Relaxed structures: Sc3HfN4

In Sc3HfN4, a fraction x of the Sc atoms was replaced by Lu. Every composition used one cell of 16 atoms with 6 of these sites, and the atoms and the lattice relaxed.

LuSc5Hf2N8 (Immm), relaxed in PBEsol (VASP):
{"group": "Immm", "cell": {"a": 6.366, "b": 6.376, "c": 8.998}, "sites": [["Hf", "2c", 0, 0, 0.5], ["Hf", "2d", 0, 0.5, 0], ["Lu", "2a", 0, 0, 0], ["N", "4i", 0, 0, 0.2555], ["N", "4j", 0, 0.5, 0.2471], ["N", "8n", 0.2475, 0.2426, 0.5], ["Sc", "2b", 0, 0.5, 0.5], ["Sc", "8k", 0.25, 0.25, 0.25]]}

Lu2ScHfN4 (Cmmm), relaxed in r2SCAN (VASP):
{"group": "Cmmm", "cell": {"a": 6.548, "b": 9.239, "c": 3.271}, "sites": [["Hf", "2b", 0, 0.5, 0], ["Lu", "4f", 0.25, 0.25, 0.5], ["N", "4h", 0.2425, 0.5, 0.5], ["N", "4i", 0, 0.2551, 0], ["Sc", "2a", 0, 0, 0]]}

Lu2ScHfN4 (Cmmm), relaxed in PBEsol (VASP):
{"group": "Cmmm", "cell": {"a": 6.498, "b": 9.17, "c": 3.247}, "sites": [["Hf", "2b", 0, 0.5, 0], ["Lu", "4f", 0.25, 0.25, 0.5], ["N", "4h", 0.2437, 0.5, 0.5], ["N", "4i", 0, 0.2543, 0], ["Sc", "2a", 0, 0, 0]]}

Lu5ScHf2N8 (Immm), relaxed in PBEsol (VASP):
{"group": "Immm", "cell": {"a": 6.525, "b": 6.537, "c": 9.223}, "sites": [["Hf", "2c", 0, 0, 0.5], ["Hf", "2d", 0, 0.5, 0], ["Lu", "2a", 0, 0, 0], ["Lu", "8k", 0.25, 0.25, 0.25], ["N", "4i", 0, 0, 0.2567], ["N", "4j", 0, 0.5, 0.2454], ["N", "8n", 0.2478, 0.241, 0.5], ["Sc", "2b", 0, 0.5, 0.5]]}

Lu3HfN4 (Cmmm), relaxed in PBEsol (VASP):
{"group": "Cmmm", "cell": {"a": 6.574, "b": 9.271, "c": 3.277}, "sites": [["Hf", "2b", 0, 0.5, 0], ["Lu", "2a", 0, 0, 0], ["Lu", "4f", 0.25, 0.25, 0.5], ["N", "4h", 0.2385, 0.5, 0.5], ["N", "4i", 0, 0.2568, 0]]}
